Trigonal Cd2Mg2S3Se from first principles

This crystal was modelled from Cd2Hg2S3Se (P3m1; itself made from CdS by substitution) by replacing Hg by Mg.

We optimised the atoms and lattice with plane-wave PBEsol in VASP, keeping the symmetry. We then ran the hybrid PBE0 (VASP) on the result. For comparison we relaxed it with the machine-learned potential MACE-MPA-0.

Computing times, on virtual CPUs of a shared server
Method | k-points | One run
PBEsol (VASP) | 7×7×2 | 2.1 min on 1 CPU
PBE0 (VASP) | 4×4×1 | 2.6 min on 4 CPUs
MACE-MPA-0 | n/a | 1 s on 1 CPU
One run is the wall time to compute the 8-atom cell from scratch, at fixed geometry with those k-points, plus any analysis of its bands, orbitals and charges, which differs between methods.

The formation energy's elemental references include the S8 molecule.

Band gap (eV): PBEsol gives 1.74, PBE0 gives 3.62
Formation energy (eV/atom): PBEsol gives −0.966, MACE-MPA-0 gives −0.991
Volume per atom (Å³): PBEsol gives 24.55, MACE-MPA-0 gives 25.78
Bulk modulus (GPa): MACE-MPA-0 gives 49
Harmonic-mean electron mass (m_e): PBEsol gives 0.180
Harmonic-mean hole mass (m_e): PBEsol gives 0.47

In PBEsol the gap is direct; the valence edge is mainly S p; the conduction edge is mainly Cd s and S s. Local-orbital rev-vdW-DF2 in the program CP2K has no result, as it failed a test of convergence.

At 0 K, MACE-MPA-0 finds no imaginary vibration in a supercell of 32 atoms.

The crystal is trigonal (P3m1). Its primitive cell in extended XYZ format, in Å:
8
Lattice="4.1231 0 0 -2.0615 3.5707 0 0 0 13.3392" pbc="T T T"
S 0 0 5.861
S 2.062 1.19 2.493
S 2.062 1.19 9.233
Se 0 0 12.493
Cd 0 0 3.33
Cd 2.062 1.19 6.702
Mg 2.062 1.19 0.043
Mg 0 0 9.92

Cd has 4 S at 2.52 to 2.53 Å.